Relaxed structures from a DFT study of Gd on Ga's site in Ga2O3 (R-3c)

They can include metastable forms and reference structures, such as a clean host or a free molecule. Learned potentials proposed many of the starting structures, and made any amorphous part.

A periodic cell (Ga31GdO48), relaxed in r2SCAN:
80
Lattice="-4.9855 -8.6352 0 -9.971 0 0 -4.9855 -2.8784 -8.9624" pbc="T T T"
Ga -14.958 -8.634 -8.669
Ga -9.978 -8.549 -8.7
Ga -12.386 -4.354 -8.702
Ga -7.554 -4.364 -8.701
O -8.841 -9.795 -7.865
O -9.193 -7.018 -7.856
O -11.457 -5.801 -7.858
O -14.032 -4.718 -7.865
O -9.269 -4.444 -7.855
O -7.042 -2.755 -7.866
O -14.04 -10.046 -7.82
O -11.698 -8.784 -7.836
O -16.639 -8.719 -7.82
O -14.194 -7.134 -7.82
O -6.485 -5.733 -7.835
O -11.734 -2.744 -7.835
Gd -4.985 -2.88 -7.3
Ga -12.458 -7.209 -7.014
Ga -7.471 -7.18 -7.014
Ga -9.989 -2.873 -7.013
Ga -12.526 -10.062 -6.397
Ga -17.412 -10.024 -6.398
Ga -14.936 -5.817 -6.397
Ga -9.973 -5.755 -6.429
O -15.702 -10.201 -5.574
O -10.796 -10.172 -5.551
O -13.232 -8.497 -5.574
O -8.232 -8.482 -5.576
O -15.943 -7.208 -5.574
O -10.95 -7.196 -5.601
O -13.202 -5.903 -5.576
O -8.235 -5.883 -5.603
O -5.737 -4.263 -5.551
O -10.734 -4.19 -5.603
O -8.483 -2.886 -5.575
O -13.385 -2.834 -5.55
Ga -14.958 -8.635 -4.755
Ga -9.984 -8.633 -4.778
Ga -12.461 -4.307 -4.778
Ga -7.474 -4.327 -4.778
Ga -12.464 -7.183 -4.177
Ga -7.49 -7.198 -4.176
Ga -9.965 -2.885 -4.177
Ga -4.986 -2.875 -4.232
O -9.23 -7.317 -3.365
O -11.699 -5.614 -3.366
O -8.988 -4.331 -3.366
O -3.997 -4.301 -3.373
O -6.714 -3.023 -3.373
O -4.249 -1.304 -3.372
O -11.512 -8.622 -3.331
O -6.497 -8.632 -3.341
O -14.202 -7.324 -3.34
O -6.72 -5.653 -3.331
O -11.685 -2.986 -3.33
O -9.219 -1.306 -3.341
Ga -7.48 -1.463 -2.551
Ga -9.973 -5.755 -2.538
Ga -4.966 -5.744 -2.549
Ga -2.513 -1.425 -2.548
Ga -14.957 -8.634 -1.951
Ga -9.994 -8.627 -1.97
Ga -12.45 -4.302 -1.97
Ga -7.474 -4.339 -1.968
O -8.267 -8.772 -1.17
O -13.436 -5.727 -1.169
O -8.217 -2.774 -1.171
O -10.733 -7.062 -1.126
O -8.463 -5.761 -1.126
O -10.723 -4.448 -1.127
O -5.735 -4.446 -1.137
O -3.255 -2.746 -1.136
O -5.969 -1.445 -1.137
O -13.253 -8.755 -1.045
O -5.737 -7.102 -1.045
O -10.927 -1.414 -1.044
Ga -7.534 -7.208 -0.3
Ga -12.449 -7.143 -0.298
Ga -9.936 -2.919 -0.299
Ga -4.986 -2.878 -0.309

A periodic cell (Ga31GdO48, charge +2), relaxed in r2SCAN:
80
Lattice="-4.9855 -8.6352 0 -9.971 0 0 -4.9855 -2.8784 -8.9624" pbc="T T T"
Ga -14.937 -8.55 -8.657
Ga -9.982 -8.54 -8.702
Ga -7.572 -4.37 -8.711
Ga -12.24 -4.261 -8.69
O -8.814 -9.822 -7.896
O -16.631 -8.627 -7.877
O -9.172 -7.014 -7.879
O -11.449 -5.797 -7.867
O -9.274 -4.458 -7.863
O -11.581 -2.634 -7.93
O -14.058 -9.948 -7.803
O -11.694 -8.774 -7.816
O -14.187 -6.909 -7.804
O -6.42 -5.664 -7.791
O -7.194 -2.747 -7.838
Gd -5.13 -2.834 -7.562
O -13.519 -4.269 -7.147
Ga -12.441 -7.2 -6.991
Ga -7.464 -7.138 -7.008
Ga -9.922 -2.853 -7.018
Ga -17.332 -9.962 -6.581
Ga -12.537 -10.055 -6.378
Ga -9.978 -5.77 -6.444
Ga -14.962 -5.822 -6.251
O -13.312 -3.25 -6.05
O -15.75 -10.22 -5.576
O -10.75 -10.245 -5.637
O -13.256 -8.526 -5.557
O -8.211 -8.544 -5.606
O -10.946 -7.222 -5.606
O -8.246 -5.917 -5.603
O -10.728 -4.221 -5.595
O -5.792 -4.229 -5.576
O -8.513 -2.879 -5.553
O -15.96 -7.24 -5.542
O -13.221 -6.011 -5.483
Ga -9.972 -8.676 -4.845
Ga -7.54 -4.358 -4.769
Ga -14.98 -8.677 -4.734
Ga -12.409 -4.445 -4.735
Ga -7.492 -7.229 -4.166
Ga -9.992 -2.901 -4.184
Ga -5.15 -2.931 -4.232
Ga -12.478 -7.257 -4.148
O -4.015 -4.281 -3.452
O -4.276 -1.394 -3.515
O -9.235 -7.364 -3.387
O -11.735 -2.993 -3.374
O -11.514 -8.676 -3.338
O -6.514 -8.673 -3.303
O -14.229 -7.356 -3.298
O -11.714 -5.652 -3.344
O -6.737 -5.668 -3.319
O -9.013 -4.336 -3.338
O -6.806 -3.032 -3.339
O -9.264 -1.334 -3.295
Ga -4.973 -5.732 -2.576
Ga -2.622 -1.437 -2.643
Ga -9.969 -5.788 -2.55
Ga -7.526 -1.456 -2.513
Ga -10.014 -8.613 -1.992
Ga -12.461 -4.303 -1.987
Ga -14.973 -8.626 -1.942
Ga -7.493 -4.314 -1.936
O -8.274 -8.798 -1.218
O -10.718 -7.034 -1.169
O -13.466 -5.708 -1.206
O -5.732 -4.449 -1.158
O -3.215 -2.725 -1.162
O -5.939 -1.464 -1.174
O -8.48 -5.724 -1.095
O -10.74 -4.436 -1.147
O -13.245 -8.756 -0.995
O -8.228 -2.715 -1.034
O -5.75 -7.15 -0.944
O -10.774 -1.306 -0.766
Ga -12.434 -7.101 -0.375
Ga -7.586 -7.205 -0.294
Ga -9.988 -2.955 -0.343
Ga -4.968 -2.895 -0.316

A periodic cell (Ga31GdO48, charge +1, atomic moments summing to 0.9 μB), relaxed in r2SCAN:
80
Lattice="-4.9855 -8.6352 0 -9.971 0 0 -4.9855 -2.8784 -8.9624" pbc="T T T"
Ga -14.962 -8.648 -8.7
Ga -9.989 -8.534 -8.702
Ga -12.368 -4.36 -8.709
Ga -7.549 -4.355 -8.696
O -8.839 -9.779 -7.861
O -9.194 -7.013 -7.856
O -11.453 -5.8 -7.856
O -14.02 -4.765 -7.853
O -9.263 -4.437 -7.855
O -7.015 -2.736 -7.859
O -14.039 -10.045 -7.826
O -11.701 -8.775 -7.836
O -16.644 -8.719 -7.807
O -14.201 -7.133 -7.804
O -6.477 -5.732 -7.831
O -11.746 -2.74 -7.832
Gd -4.955 -2.904 -7.303
Ga -12.442 -7.207 -7.001
Ga -7.484 -7.168 -7.005
Ga -9.99 -2.874 -7.009
Ga -12.517 -10.064 -6.399
Ga -17.4 -10.027 -6.371
Ga -14.951 -5.829 -6.368
Ga -9.971 -5.752 -6.425
O -15.693 -10.204 -5.573
O -10.778 -10.182 -5.563
O -13.23 -8.501 -5.579
O -8.23 -8.483 -5.577
O -15.947 -7.221 -5.57
O -10.945 -7.197 -5.595
O -13.206 -5.91 -5.575
O -8.233 -5.882 -5.599
O -5.735 -4.256 -5.556
O -10.734 -4.189 -5.603
O -8.478 -2.884 -5.58
O -13.385 -2.84 -5.552
Ga -9.975 -8.632 -4.775
Ga -12.456 -4.316 -4.773
Ga -7.48 -4.324 -4.774
Ga -14.953 -8.642 -4.746
Ga -12.46 -7.19 -4.173
Ga -7.487 -7.199 -4.169
Ga -9.964 -2.886 -4.175
Ga -4.981 -2.873 -4.217
O -9.226 -7.321 -3.361
O -11.7 -5.617 -3.364
O -8.986 -4.329 -3.364
O -3.995 -4.304 -3.378
O -6.712 -3.024 -3.377
O -4.245 -1.304 -3.372
O -11.508 -8.632 -3.336
O -6.495 -8.634 -3.337
O -14.198 -7.329 -3.338
O -6.715 -5.651 -3.333
O -11.684 -2.989 -3.327
O -9.218 -1.308 -3.337
Ga -9.97 -5.757 -2.553
Ga -7.481 -1.47 -2.554
Ga -4.963 -5.745 -2.549
Ga -2.512 -1.426 -2.545
Ga -14.961 -8.633 -1.956
Ga -9.985 -8.632 -1.969
Ga -12.454 -4.304 -1.969
Ga -7.47 -4.338 -1.969
O -8.26 -8.77 -1.161
O -13.435 -5.729 -1.164
O -8.222 -2.778 -1.162
O -10.74 -7.065 -1.128
O -8.466 -5.76 -1.125
O -10.724 -4.457 -1.123
O -5.732 -4.442 -1.14
O -3.247 -2.744 -1.135
O -5.968 -1.446 -1.138
O -13.267 -8.768 -1.029
O -5.731 -7.097 -1.042
O -10.925 -1.405 -1.034
Ga -12.458 -7.16 -0.318
Ga -7.524 -7.202 -0.306
Ga -9.959 -2.914 -0.326
Ga -4.976 -2.876 -0.312

A periodic cell (Ga75GdO114), relaxed in r2SCAN:
190
Lattice="7.4783 10.0743 4.4812 12.4638 -1.4392 -4.4812 -4.9855 11.5135 -4.4812" pbc="T T T"
O 8.393 8.233 -7.869
O 5.424 10.201 -7.868
O 8.612 11.786 -7.868
Gd 7.478 10.073 -7.303
Ga 7.492 7.133 -6.396
Ga 4.923 11.53 -6.395
Ga 10.013 11.557 -6.396
O 9.219 4.432 -5.593
O 6.487 5.729 -5.592
O 11.485 5.759 -5.608
O 9.23 7.049 -5.585
O 4.223 7.06 -5.606
O 6.723 8.698 -5.555
O 1.735 8.758 -5.608
O 11.712 8.763 -5.606
O 3.98 10.067 -5.585
O 9.044 10.109 -5.554
O 1.72 11.384 -5.593
O 6.662 11.413 -5.555
O 11.733 11.389 -5.592
O 4.208 13.102 -5.592
O 9.218 13.104 -5.585
O 6.493 14.397 -5.605
O 11.489 14.403 -5.592
O 9.208 15.702 -5.609
Ga 7.483 4.307 -4.769
Ga 12.469 4.35 -4.78
Ga 0.022 8.611 -4.78
Ga 4.983 8.622 -4.766
Ga 9.98 8.639 -4.766
Ga 2.479 12.95 -4.77
Ga 7.467 12.959 -4.766
Ga 12.466 12.963 -4.77
Ga 9.937 17.259 -4.78
Ga 12.449 1.531 -4.217
Ga 4.984 5.751 -4.184
Ga 9.968 5.757 -4.185
Ga -2.407 10.039 -4.218
Ga 2.491 10.073 -4.184
Ga 7.476 10.074 -4.218
Ga 12.465 10.077 -4.184
Ga 4.979 14.393 -4.185
Ga 9.968 14.39 -4.185
Ga 12.387 18.651 -4.217
O 10.729 1.301 -3.351
O 8.229 3.013 -3.357
O 13.229 3.062 -3.373
O 5.965 4.314 -3.358
O 10.948 4.317 -3.367
O 3.25 5.629 -3.364
O 8.231 5.63 -3.359
O 13.217 5.647 -3.366
O 0.772 7.315 -3.365
O 10.724 7.324 -3.356
O -1.472 8.596 -3.373
O 3.471 8.635 -3.356
O 8.462 8.641 -3.356
O 13.439 8.636 -3.364
O 0.755 9.945 -3.366
O 5.743 9.936 -3.356
O -1.748 11.644 -3.352
O 3.25 11.642 -3.359
O 8.224 11.644 -3.356
O 13.219 11.645 -3.358
O 10.947 12.949 -3.36
O 0.985 12.951 -3.358
O 3.244 14.262 -3.359
O 8.233 14.262 -3.356
O 13.214 14.257 -3.357
O 5.74 15.956 -3.364
O 10.725 15.959 -3.366
O 8.439 17.258 -3.366
O 13.448 17.277 -3.352
O 10.671 18.562 -3.372
O 8.376 0.055 -3.336
O 5.729 7.311 -3.341
O 10.743 9.942 -3.34
O 5.957 12.968 -3.341
O -1.65 14.303 -3.336
O 15.702 15.862 -3.336
Ga 4.976 2.888 -2.533
Ga 9.968 2.88 -2.536
Ga 14.966 2.889 -2.541
Ga -2.491 7.18 -2.542
Ga 2.5 7.198 -2.535
Ga 7.477 7.204 -2.539
Ga 12.454 7.201 -2.535
Ga 0 11.512 -2.536
Ga 4.99 11.508 -2.539
Ga 9.961 11.509 -2.539
Ga 14.948 11.501 -2.533
Ga 2.504 15.831 -2.533
Ga 7.474 15.821 -2.535
Ga 12.46 15.829 -2.536
Ga 9.953 20.153 -2.541
Ga 2.503 4.336 -1.96
Ga 12.458 4.323 -1.954
Ga 0.006 8.634 -1.953
Ga 14.931 8.635 -1.96
Ga 4.994 17.249 -1.96
Ga 9.965 17.263 -1.953
Ga 4.98 0.007 -1.948
Ga 7.477 4.325 -1.946
Ga 4.987 8.635 -1.944
Ga 9.966 8.637 -1.944
Ga 2.497 12.946 -1.946
Ga 7.475 12.948 -1.944
Ga 12.453 12.948 -1.946
Ga 17.441 12.945 -1.948
Ga 0.006 17.268 -1.948
O 1.516 2.907 -1.167
O 16.662 8.495 -1.167
O 4.25 18.818 -1.168
O 4.236 1.577 -1.117
O 6.498 2.883 -1.119
O -0.754 4.203 -1.129
O 4.235 4.2 -1.124
O 9.213 4.191 -1.123
O 1.74 5.897 -1.125
O 6.721 5.891 -1.116
O 11.701 5.884 -1.128
O 16.675 5.881 -1.128
O 4.005 7.2 -1.116
O 8.987 7.199 -1.117
O 13.961 7.194 -1.125
O 1.736 8.508 -1.127
O 6.721 8.505 -1.112
O 11.7 8.504 -1.116
O 4.231 10.202 -1.118
O 9.211 10.203 -1.112
O 14.183 10.203 -1.124
O 1.514 11.511 -1.123
O 6.496 11.511 -1.112
O 11.475 11.511 -1.116
O 16.454 11.516 -1.117
O 4.232 12.818 -1.117
O 9.21 12.818 -1.118
O 14.192 12.821 -1.12
O 1.738 14.515 -1.12
O 6.723 14.515 -1.116
O 11.701 14.518 -1.123
O 4.01 15.817 -1.124
O 8.991 15.827 -1.127
O 1.738 17.128 -1.117
O 6.728 17.129 -1.125
O 6.507 20.136 -1.128
Ga 2.516 1.494 -0.297
Ga 4.986 5.768 -0.293
Ga 9.969 5.758 -0.301
Ga 2.492 10.073 -0.301
Ga 7.476 10.073 -0.299
Ga 12.449 10.069 -0.294
Ga 17.385 10.068 -0.297
Ga 4.993 14.383 -0.294
Ga 9.967 14.39 -0.301
Ga 2.527 18.658 -0.297
Ga 5.022 2.899 0.297
Ga 2.489 7.199 0.292
Ga 7.478 7.194 0.295
Ga 12.459 7.192 0.291
Ga 4.982 11.512 0.295
Ga 9.969 11.514 0.295
Ga 14.916 11.536 0.297
Ga 2.489 15.786 0.297
Ga 7.48 15.829 0.292
O 5.762 4.47 1.118
O 3.482 5.77 1.121
O 8.46 5.753 1.112
O 5.748 7.085 1.14
O 10.73 7.06 1.107
O 3.239 8.764 1.107
O 8.231 8.767 1.13
O 13.2 8.766 1.121
O 5.967 10.074 1.13
O 10.929 10.071 1.14
O 3.243 11.382 1.112
O 8.231 11.381 1.13
O 13.185 11.391 1.118
O 5.752 13.066 1.14
O 10.726 13.086 1.112
O 3.48 14.359 1.118
O 8.46 14.398 1.107
O 5.746 15.685 1.121
Ga 4.966 8.648 1.938
Ga 9.966 8.612 1.937
Ga 7.497 12.961 1.938
Ga 7.476 10.074 2.521
O 6.524 8.655 3.436
O 9.181 9.957 3.436
O 6.723 11.607 3.436

A periodic cell (Ga75GdO114, charge +2), relaxed in r2SCAN:
190
Lattice="7.4783 10.0743 4.4812 12.4638 -1.4392 -4.4812 -4.9855 11.5135 -4.4812" pbc="T T T"
O 8.645 11.783 -7.904
O 5.278 10.203 -7.847
Gd 7.34 10.142 -7.547
O 8.921 8.698 -7.171
Ga 10.114 11.642 -6.591
Ga 4.907 11.537 -6.384
Ga 7.467 7.138 -6.259
O 9.145 9.693 -6.063
O 9.203 4.433 -5.606
O 6.474 5.717 -5.576
O 11.488 5.772 -5.609
O 4.22 7.059 -5.628
O 6.693 8.746 -5.59
O 1.746 8.768 -5.627
O 11.728 8.759 -5.605
O 3.965 10.082 -5.578
O 1.723 11.406 -5.594
O 6.72 11.362 -5.631
O 11.711 11.399 -5.61
O 4.223 13.107 -5.582
O 9.245 13.063 -5.627
O 6.505 14.385 -5.607
O 11.49 14.413 -5.612
O 9.212 15.701 -5.62
O 9.218 6.97 -5.498
Ga 7.477 4.297 -4.754
Ga 12.47 4.358 -4.794
Ga 0.049 8.609 -4.797
Ga 4.936 8.614 -4.781
Ga 7.491 12.928 -4.812
Ga 2.487 12.969 -4.767
Ga 12.472 12.977 -4.779
Ga 9.933 17.269 -4.793
Ga 10.045 8.524 -4.71
Ga 12.451 1.556 -4.232
Ga 4.973 5.748 -4.181
Ga 9.956 5.709 -4.151
Ga 7.35 10.039 -4.206
Ga -2.255 10.146 -4.223
Ga 2.496 10.098 -4.194
Ga 12.456 10.089 -4.198
Ga 5.004 14.402 -4.183
Ga 9.977 14.392 -4.203
Ga 12.366 18.645 -4.223
O 8.251 11.568 -3.479
O -1.583 11.765 -3.453
O 8.232 3.021 -3.359
O 13.232 3.072 -3.381
O 5.964 4.323 -3.362
O 10.95 4.296 -3.365
O 3.237 5.646 -3.387
O 13.206 5.647 -3.372
O 0.771 7.326 -3.386
O 5.731 7.326 -3.363
O -1.454 8.624 -3.379
O 3.465 8.643 -3.37
O 8.447 8.655 -3.421
O 13.421 8.653 -3.37
O 10.693 9.94 -3.417
O 0.772 9.957 -3.374
O 5.685 9.951 -3.352
O 3.248 11.665 -3.353
O 13.209 11.663 -3.377
O 5.978 12.941 -3.365
O 1.017 13.005 -3.361
O 10.951 12.957 -3.374
O 8.235 14.238 -3.385
O 13.231 14.294 -3.363
O -1.64 14.386 -3.408
O 5.733 15.972 -3.356
O 10.74 15.971 -3.395
O 8.435 17.256 -3.385
O 10.654 18.559 -3.385
O 8.343 0.087 -3.343
O 10.74 1.282 -3.343
O 8.218 5.627 -3.335
O 10.716 7.298 -3.32
O 3.276 14.288 -3.348
O 15.717 16.084 -3.33
O 13.512 17.337 -3.316
Ga 4.966 2.905 -2.566
Ga 14.964 2.937 -2.559
Ga 2.493 7.214 -2.555
Ga 9.947 11.513 -2.572
Ga 7.472 15.819 -2.558
Ga 9.954 20.164 -2.555
Ga 9.966 2.868 -2.529
Ga -2.465 7.211 -2.517
Ga 7.469 7.213 -2.539
Ga 12.465 7.204 -2.526
Ga 0.075 11.54 -2.54
Ga 4.97 11.534 -2.521
Ga 14.94 11.526 -2.544
Ga 2.513 15.845 -2.537
Ga 12.461 15.845 -2.535
Ga 5.004 0.033 -1.976
Ga 12.449 4.326 -1.953
Ga 2.507 4.366 -1.999
Ga 0.017 8.647 -1.967
Ga 4.974 8.651 -1.952
Ga 14.91 8.66 -1.969
Ga 7.453 12.967 -1.968
Ga 12.441 12.955 -1.954
Ga -0.004 17.277 -1.98
Ga 9.955 17.267 -1.974
Ga 7.484 4.339 -1.936
Ga 9.959 8.645 -1.927
Ga 2.512 12.989 -1.944
Ga 17.441 12.956 -1.95
Ga 4.998 17.299 -1.934
O 4.256 1.619 -1.173
O 1.508 2.939 -1.203
O 4.237 4.226 -1.161
O 16.673 8.484 -1.201
O 11.455 11.502 -1.152
O 9.186 12.807 -1.162
O 8.982 15.827 -1.16
O 6.541 20.148 -1.16
O 6.513 2.9 -1.125
O -0.754 4.205 -1.139
O 9.22 4.2 -1.116
O 1.738 5.911 -1.142
O 6.723 5.916 -1.106
O 11.698 5.891 -1.118
O 16.713 5.91 -1.141
O 4.008 7.218 -1.124
O 8.977 7.217 -1.113
O 13.96 7.205 -1.135
O 1.74 8.524 -1.144
O 6.719 8.527 -1.124
O 11.691 8.514 -1.12
O 4.232 10.22 -1.105
O 9.195 10.205 -1.13
O 14.176 10.22 -1.144
O 1.515 11.546 -1.128
O 6.499 11.521 -1.121
O 16.449 11.528 -1.131
O 4.239 12.847 -1.108
O 14.181 12.83 -1.128
O 6.708 14.53 -1.132
O 11.694 14.524 -1.138
O 1.746 14.55 -1.118
O 3.998 15.883 -1.085
O 1.716 17.137 -1.121
O 6.727 17.145 -1.132
O 4.246 18.895 -1.036
Ga 2.537 1.553 -0.39
Ga 4.981 5.782 -0.321
Ga 9.966 5.765 -0.29
Ga 2.479 10.095 -0.315
Ga 7.47 10.087 -0.303
Ga 12.448 10.08 -0.312
Ga 17.343 10.077 -0.302
Ga 4.985 14.417 -0.293
Ga 9.953 14.388 -0.34
Ga 2.488 18.621 -0.342
Ga 5.054 2.934 0.261
Ga 2.466 7.208 0.258
Ga 7.476 7.214 0.293
Ga 12.453 7.201 0.298
Ga 4.977 11.53 0.301
Ga 9.964 11.521 0.268
Ga 14.901 11.555 0.288
Ga 2.5 15.842 0.314
Ga 7.472 15.844 0.272
O 5.773 4.508 1.103
O 3.488 5.808 1.105
O 10.713 7.08 1.132
O 3.186 8.779 1.078
O 13.201 8.779 1.103
O 10.918 10.091 1.132
O 3.235 11.401 1.107
O 8.225 11.385 1.135
O 13.171 11.406 1.09
O 5.75 13.076 1.146
O 10.712 13.101 1.074
O 3.473 14.409 1.121
O 8.455 14.414 1.072
O 5.737 15.713 1.117
O 8.464 5.796 1.152
O 5.762 7.137 1.17
O 8.221 8.776 1.167
O 5.967 10.076 1.159
Ga 9.969 8.649 1.942
Ga 4.88 8.671 1.858
Ga 7.502 12.988 1.91
Ga 7.484 10.09 2.52
O 9.205 9.98 3.473
O 6.728 11.579 3.505
O 6.703 8.778 3.728

A periodic cell (Ga31GdO48, charge +2), relaxed in HSE06:
80
Lattice="-4.9855 -8.6352 0 -9.971 0 0 -4.9855 -2.8784 -8.9624" pbc="T T T"
Ga -14.937 -8.552 -8.654
Ga -9.989 -8.529 -8.703
Ga -7.569 -4.372 -8.715
Ga -12.23 -4.253 -8.684
O -8.805 -9.807 -7.912
O -16.626 -8.612 -7.872
O -9.173 -7.01 -7.881
O -11.443 -5.79 -7.862
O -9.267 -4.457 -7.863
O -7.203 -2.743 -7.853
O -11.573 -2.629 -7.929
O -14.061 -9.948 -7.805
O -11.695 -8.762 -7.812
O -14.188 -6.912 -7.8
O -6.424 -5.667 -7.787
Gd -5.13 -2.827 -7.564
O -13.511 -4.26 -7.139
Ga -12.439 -7.191 -6.992
Ga -7.469 -7.126 -7.012
Ga -9.919 -2.857 -7.026
Ga -17.314 -9.943 -6.595
Ga -12.546 -10.049 -6.378
Ga -9.979 -5.767 -6.439
Ga -14.967 -5.832 -6.24
O -13.294 -3.282 -6.071
O -15.748 -10.219 -5.578
O -10.764 -10.237 -5.63
O -13.261 -8.529 -5.55
O -8.212 -8.547 -5.611
O -10.946 -7.223 -5.605
O -8.247 -5.918 -5.602
O -10.724 -4.225 -5.591
O -5.798 -4.242 -5.565
O -8.511 -2.882 -5.56
O -15.958 -7.244 -5.533
O -13.224 -6.013 -5.482
Ga -9.968 -8.676 -4.853
Ga -7.546 -4.362 -4.769
Ga -14.979 -8.686 -4.73
Ga -12.403 -4.455 -4.736
Ga -7.489 -7.235 -4.162
Ga -9.99 -2.904 -4.187
Ga -5.162 -2.937 -4.229
Ga -12.483 -7.262 -4.142
O -4.018 -4.282 -3.457
O -4.281 -1.4 -3.528
O -9.232 -7.365 -3.387
O -11.732 -2.994 -3.371
O -11.521 -8.675 -3.329
O -6.517 -8.681 -3.298
O -14.233 -7.356 -3.29
O -11.713 -5.655 -3.343
O -6.736 -5.674 -3.311
O -9.012 -4.34 -3.341
O -6.809 -3.034 -3.335
O -9.264 -1.338 -3.291
Ga -2.637 -1.438 -2.663
Ga -9.968 -5.788 -2.559
Ga -4.97 -5.726 -2.582
Ga -7.528 -1.459 -2.513
Ga -10.022 -8.608 -1.987
Ga -12.457 -4.299 -1.983
Ga -14.977 -8.63 -1.93
Ga -7.491 -4.317 -1.929
O -8.28 -8.799 -1.226
O -10.727 -7.031 -1.175
O -13.464 -5.703 -1.213
O -5.731 -4.444 -1.156
O -3.215 -2.723 -1.167
O -5.936 -1.46 -1.167
O -8.479 -5.726 -1.094
O -10.737 -4.433 -1.147
O -13.24 -8.759 -0.992
O -8.223 -2.718 -1.036
O -5.754 -7.152 -0.933
O -10.759 -1.311 -0.747
Ga -12.443 -7.103 -0.393
Ga -7.588 -7.206 -0.301
Ga -9.98 -2.96 -0.345
Ga -4.965 -2.891 -0.316

A periodic cell (Ga31GdO48), relaxed in HSE06:
80
Lattice="-4.9855 -8.6352 0 -9.971 0 0 -4.9855 -2.8784 -8.9624" pbc="T T T"
Ga -14.959 -8.634 -8.662
Ga -9.98 -8.55 -8.698
Ga -12.389 -4.351 -8.7
Ga -7.548 -4.363 -8.697
O -8.847 -9.808 -7.868
O -9.194 -7.02 -7.854
O -11.459 -5.797 -7.856
O -14.041 -4.705 -7.867
O -9.264 -4.446 -7.854
O -7.025 -2.752 -7.868
O -14.045 -10.047 -7.819
O -11.695 -8.781 -7.83
O -16.639 -8.716 -7.819
O -14.193 -7.135 -7.818
O -6.486 -5.734 -7.831
O -11.735 -2.745 -7.831
Gd -4.99 -2.882 -7.323
Ga -12.459 -7.208 -7.018
Ga -7.47 -7.181 -7.017
Ga -9.988 -2.875 -7.018
Ga -12.533 -10.062 -6.398
Ga -17.408 -10.02 -6.398
Ga -14.934 -5.821 -6.397
Ga -9.973 -5.755 -6.429
O -15.702 -10.202 -5.576
O -10.796 -10.175 -5.553
O -13.231 -8.498 -5.575
O -8.236 -8.484 -5.575
O -15.942 -7.207 -5.573
O -10.95 -7.197 -5.603
O -13.202 -5.9 -5.576
O -8.235 -5.883 -5.603
O -5.735 -4.261 -5.554
O -10.734 -4.19 -5.603
O -8.482 -2.887 -5.575
O -13.389 -2.834 -5.554
Ga -14.958 -8.635 -4.761
Ga -9.987 -8.634 -4.778
Ga -12.459 -4.305 -4.777
Ga -7.473 -4.329 -4.777
Ga -12.463 -7.184 -4.176
Ga -7.489 -7.198 -4.176
Ga -9.965 -2.883 -4.176
Ga -4.987 -2.876 -4.225
O -9.231 -7.316 -3.367
O -11.697 -5.614 -3.367
O -8.99 -4.333 -3.369
O -3.994 -4.3 -3.374
O -6.714 -3.023 -3.374
O -4.25 -1.305 -3.374
O -11.512 -8.622 -3.326
O -6.496 -8.633 -3.344
O -14.202 -7.324 -3.343
O -6.72 -5.655 -3.326
O -11.684 -2.985 -3.325
O -9.218 -1.304 -3.344
Ga -4.963 -5.744 -2.554
Ga -7.482 -1.465 -2.554
Ga -2.515 -1.422 -2.553
Ga -9.973 -5.755 -2.536
Ga -14.957 -8.634 -1.951
Ga -9.994 -8.627 -1.967
Ga -12.447 -4.301 -1.966
Ga -7.476 -4.34 -1.966
O -8.268 -8.774 -1.173
O -13.437 -5.724 -1.172
O -8.214 -2.774 -1.175
O -10.738 -7.063 -1.124
O -8.461 -5.767 -1.123
O -10.719 -4.443 -1.124
O -5.734 -4.449 -1.135
O -3.255 -2.742 -1.132
O -5.972 -1.447 -1.133
O -13.256 -8.753 -1.044
O -5.736 -7.104 -1.044
O -10.925 -1.413 -1.044
Ga -7.53 -7.213 -0.297
Ga -12.455 -7.142 -0.298
Ga -9.932 -2.913 -0.297
Ga -4.988 -2.879 -0.304

A periodic cell (Ga31GdO48, charge +1, net moment 1 μB), relaxed in HSE06:
80
Lattice="-4.9855 -8.6352 0 -9.971 0 0 -4.9855 -2.8784 -8.9624" pbc="T T T"
Ga -14.996 -8.668 -8.745
Ga -9.985 -8.553 -8.689
Ga -12.357 -4.377 -8.73
Ga -7.566 -4.349 -8.686
O -8.854 -9.816 -7.853
O -9.192 -7.014 -7.855
O -14.027 -4.92 -7.887
O -9.269 -4.428 -7.851
O -7.014 -2.731 -7.866
O -14.048 -10.01 -7.826
O -11.698 -8.762 -7.825
O -16.629 -8.709 -7.824
O -11.443 -5.794 -7.85
O -6.47 -5.734 -7.841
O -11.752 -2.764 -7.834
O -14.149 -7.137 -7.706
Gd -4.949 -2.958 -7.357
Ga -7.472 -7.177 -7.027
Ga -9.998 -2.855 -7.015
Ga -12.357 -7.201 -6.942
Ga -12.506 -10.063 -6.405
Ga -17.425 -10.024 -6.389
Ga -9.948 -5.733 -6.425
Ga -14.965 -5.825 -6.29
O -15.713 -10.205 -5.582
O -10.767 -10.186 -5.591
O -13.226 -8.497 -5.576
O -8.23 -8.481 -5.58
O -15.944 -7.229 -5.564
O -10.924 -7.181 -5.573
O -8.219 -5.878 -5.607
O -5.743 -4.252 -5.56
O -10.731 -4.188 -5.593
O -13.389 -2.86 -5.566
O -8.485 -2.873 -5.585
O -13.201 -5.904 -5.55
Ga -14.956 -8.654 -4.754
Ga -9.976 -8.648 -4.788
Ga -12.45 -4.307 -4.765
Ga -7.487 -4.316 -4.778
Ga -7.491 -7.201 -4.175
Ga -9.974 -2.884 -4.186
Ga -4.984 -2.875 -4.24
Ga -12.466 -7.184 -4.146
O -9.23 -7.324 -3.366
O -11.7 -5.608 -3.354
O -8.995 -4.33 -3.374
O -3.999 -4.297 -3.372
O -6.715 -3.028 -3.393
O -4.256 -1.306 -3.385
O -11.521 -8.633 -3.328
O -6.5 -8.634 -3.342
O -14.204 -7.323 -3.332
O -6.724 -5.654 -3.327
O -11.684 -2.979 -3.308
O -9.226 -1.305 -3.342
Ga -9.969 -5.762 -2.576
Ga -7.485 -1.484 -2.58
Ga -2.535 -1.412 -2.56
Ga -4.97 -5.735 -2.543
Ga -14.965 -8.604 -1.964
Ga -10.003 -8.631 -1.974
Ga -12.466 -4.304 -1.967
Ga -7.473 -4.348 -1.976
O -8.281 -8.767 -1.167
O -13.442 -5.726 -1.162
O -8.234 -2.786 -1.194
O -10.765 -7.07 -1.141
O -8.481 -5.756 -1.116
O -10.717 -4.442 -1.113
O -5.74 -4.445 -1.134
O -3.246 -2.735 -1.13
O -5.977 -1.462 -1.149
O -13.297 -8.779 -0.991
O -5.744 -7.088 -1.044
O -10.94 -1.358 -1.03
Ga -10.005 -2.857 -0.428
Ga -12.478 -7.158 -0.292
Ga -7.529 -7.204 -0.303
Ga -4.976 -2.888 -0.309
